Relaxed structures: MoS2

Hydrostatic pressure was applied to MoS2. The atoms and the lattice relaxed at each pressure.

MoS2 (R3m), at 1.5 GPa, relaxed in PBE+D3(BJ) (VASP):
{"group": "R3m", "cell": {"a": 3.14, "c": 17.607}, "sites": [["Mo", "3a", 0, 0, 0.9997], ["S", "3a", 0, 0, 0.2444], ["S", "3a", 0, 0, 0.4219]]}
